Relaxed structures: W3MoS3Se5

In W3MoS3Se5, one Se atom in 15 (site 4 of 5) was replaced by P, Cl or Bi. All runs used one cell of 36 atoms, in which the atoms and the lattice relaxed.

W3MoS3Se5 (P3m1), relaxed in PBE+D3(BJ) (VASP):
{"group": "P3m1", "cell": {"a": 3.23, "c": 25.076}, "sites": [["Mo", "1a", 0, 0, 0.8756], ["S", "1a", 0, 0, 0.0614], ["S", "1a", 0, 0, 0.6899], ["S", "1b", "1/3", "2/3", 0.3095], ["Se", "1a", 0, 0, 0.1911], ["Se", "1a", 0, 0, 0.5602], ["Se", "1b", "1/3", "2/3", 0.4391], ["Se", "1b", "1/3", "2/3", 0.8081], ["Se", "1b", "1/3", "2/3", 0.9431], ["W", "1a", 0, 0, 0.3707], ["W", "1b", "1/3", "2/3", 0.1227], ["W", "1b", "1/3", "2/3", 0.6286]]}

P substituting for Se (site 4 of 5) in W3MoS3Se5 (P3m1), 1 in 15, spin-polarized, relaxed in PBE+D3(BJ) (VASP):
{"group": "P31m", "cell": {"a": 5.593, "c": 24.851}, "sites": [["Mo", "3c", 0, 0.3299, 0.8727], ["P", "1a", 0, 0, 0.8107], ["S", "1a", 0, 0, 0.3095], ["S", "2b", "1/3", "2/3", 0.3095], ["S", "3c", 0, 0.3314, 0.6934], ["S", "3c", 0, 0.3334, 0.0593], ["Se", "1a", 0, 0, 0.4404], ["Se", "1a", 0, 0, 0.9416], ["Se", "2b", "1/3", "2/3", 0.4403], ["Se", "2b", "1/3", "2/3", 0.8053], ["Se", "2b", "1/3", "2/3", 0.941], ["Se", "3c", 0, 0.3333, 0.1901], ["Se", "3c", 0, 0.3339, 0.5625], ["W", "1a", 0, 0, 0.121], ["W", "1a", 0, 0, 0.6313], ["W", "2b", "1/3", "2/3", 0.1211], ["W", "2b", "1/3", "2/3", 0.6317], ["W", "3c", 0, 0.3333, 0.3713]]}

Cl substituting for Se (site 4 of 5) in W3MoS3Se5 (P3m1), 1 in 15, relaxed in PBE+D3(BJ) (VASP):
{"group": "P31m", "cell": {"a": 5.577, "c": 25.036}, "sites": [["Cl", "1a", 0, 0, 0.8102], ["Mo", "3c", 0, 0.3367, 0.8751], ["S", "1a", 0, 0, 0.3092], ["S", "2b", "1/3", "2/3", 0.3093], ["S", "3c", 0, 0.3331, 0.6907], ["S", "3c", 0, 0.3333, 0.0609], ["Se", "1a", 0, 0, 0.4395], ["Se", "1a", 0, 0, 0.943], ["Se", "2b", "1/3", "2/3", 0.4395], ["Se", "2b", "1/3", "2/3", 0.8061], ["Se", "2b", "1/3", "2/3", 0.9435], ["Se", "3c", 0, 0.3333, 0.5603], ["Se", "3c", 0, 0.3334, 0.1912], ["W", "1a", 0, 0, 0.1224], ["W", "1a", 0, 0, 0.6291], ["W", "2b", "1/3", "2/3", 0.1224], ["W", "2b", "1/3", "2/3", 0.6292], ["W", "3c", 0, 0.3332, 0.3707]]}

Bi substituting for Se (site 4 of 5) in W3MoS3Se5 (P3m1), 1 in 15, relaxed in PBE+D3(BJ) (VASP):
{"group": "P31m", "cell": {"a": 5.587, "c": 25.465}, "sites": [["Bi", "1a", 0, 0, 0.7958], ["Mo", "3c", 0, 0.3358, 0.8818], ["S", "1a", 0, 0, 0.3091], ["S", "2b", "1/3", "2/3", 0.3091], ["S", "3c", 0, 0.3332, 0.0648], ["S", "3c", 0, 0.3345, 0.6842], ["Se", "1a", 0, 0, 0.4369], ["Se", "1a", 0, 0, 0.9469], ["Se", "2b", "1/3", "2/3", 0.4369], ["Se", "2b", "1/3", "2/3", 0.814], ["Se", "2b", "1/3", "2/3", 0.9486], ["Se", "3c", 0, 0.333, 0.5562], ["Se", "3c", 0, 0.3334, 0.1927], ["W", "1a", 0, 0, 0.1253], ["W", "1a", 0, 0, 0.6238], ["W", "2b", "1/3", "2/3", 0.1252], ["W", "2b", "1/3", "2/3", 0.6236], ["W", "3c", 0, 0.3333, 0.3695]]}
